Relaxed structures: Fe2CoNi9

In Fe2CoNi9, every Co atom was replaced by Pd or Pt. Each began in the structure of Fe2CoNi9, and the atoms and the lattice relaxed within its symmetry.

Fe2CoNi9 (P4/mmm), spin-polarized, relaxed in LDA (GPAW):
{"group": "P4/mmm", "cell": {"a": 3.438, "c": 10.324}, "sites": [["Co", "1a", 0, 0, 0], ["Fe", "2g", 0, 0, 0.3325], ["Ni", "1c", 0.5, 0.5, 0], ["Ni", "2e", 0, 0.5, 0.5], ["Ni", "2h", 0.5, 0.5, 0.3329], ["Ni", "4i", 0, 0.5, 0.1658]]}

Fe2PtNi9 (P4/mmm), spin-polarized, relaxed in PBEsol (VASP):
{"group": "P4/mmm", "cell": {"a": 3.531, "c": 10.536}, "sites": [["Fe", "2g", 0, 0, 0.3362], ["Ni", "1c", 0.5, 0.5, 0], ["Ni", "2e", 0, 0.5, 0.5], ["Ni", "2h", 0.5, 0.5, 0.3377], ["Ni", "4i", 0, 0.5, 0.1763], ["Pt", "1a", 0, 0, 0]]}
